Relaxed structures: SiC

One point defect at a time was put into SiC: C vacancy; Si vacancy; C-on-Si antisite. The perfect cell has 36 atoms. Its lattice was held, and the atoms relaxed.

A neutral C vacancy in SiC (P63mc), 36-atom cell, relaxed in PBE (VASP):
{"group": "R3m", "cell": {"a": 9.275, "c": 15.222}, "sites": [["C", "3a", 0, 0, 0.5146], ["C", "3a", 0, 0, 0.8466], ["C", "9b", 0.2216, 0.4432, 0.6798], ["C", "9b", 0.2218, 0.1109, 0.3479], ["C", "9b", 0.222, 0.4441, 0.3475], ["C", "18c", 0.0005, 0.3315, 0.1805], ["Si", "3a", 0, 0, 0.0553], ["Si", "3a", 0, 0, 0.3895], ["Si", "3a", 0, 0, 0.7216], ["Si", "9b", 0.2185, 0.1093, 0.2226], ["Si", "9b", 0.2212, 0.1106, 0.8888], ["Si", "9b", 0.222, 0.444, 0.2224], ["Si", "18c", 0.0007, 0.3337, 0.722]]}

A neutral Si vacancy in SiC (P63mc), 36-atom cell, spin-polarized, relaxed in PBE (VASP):
{"group": "R3m", "cell": {"a": 9.275, "c": 15.222}, "sites": [["C", "3a", 0, 0, 0.193], ["C", "3a", 0, 0, 0.5137], ["C", "3a", 0, 0, 0.8486], ["C", "9b", 0.2103, 0.4206, 0.6766], ["C", "9b", 0.222, 0.444, 0.0139], ["C", "9b", 0.2221, 0.111, 0.6807], ["C", "18c", 0.0005, 0.3335, 0.1803], ["Si", "3a", 0, 0, 0.3878], ["Si", "3a", 0, 0, 0.7225], ["Si", "9b", 0.2216, 0.4433, 0.8876], ["Si", "9b", 0.2216, 0.4433, 0.5553], ["Si", "9b", 0.2219, 0.111, 0.5555], ["Si", "18c", 0.0005, 0.3362, 0.7231]]}

A neutral C-on-Si antisite in SiC (P63mc), 36-atom cell, relaxed in PBE (VASP):
{"group": "R3m", "cell": {"a": 9.275, "c": 15.222}, "sites": [["C", "3a", 0, 0, 0.0557], ["C", "3a", 0, 0, 0.167], ["C", "3a", 0, 0, 0.5139], ["C", "3a", 0, 0, 0.8464], ["C", "9b", 0.1981, 0.099, 0.0188], ["C", "9b", 0.2198, 0.1099, 0.3456], ["C", "9b", 0.222, 0.111, 0.6809], ["C", "18c", 0.0001, 0.3346, 0.1816], ["Si", "3a", 0, 0, 0.3886], ["Si", "3a", 0, 0, 0.722], ["Si", "9b", 0.218, 0.109, 0.8908], ["Si", "9b", 0.2202, 0.1101, 0.2187], ["Si", "9b", 0.2218, 0.1109, 0.5558], ["Si", "18c", 0.002, 0.3376, 0.7225]]}
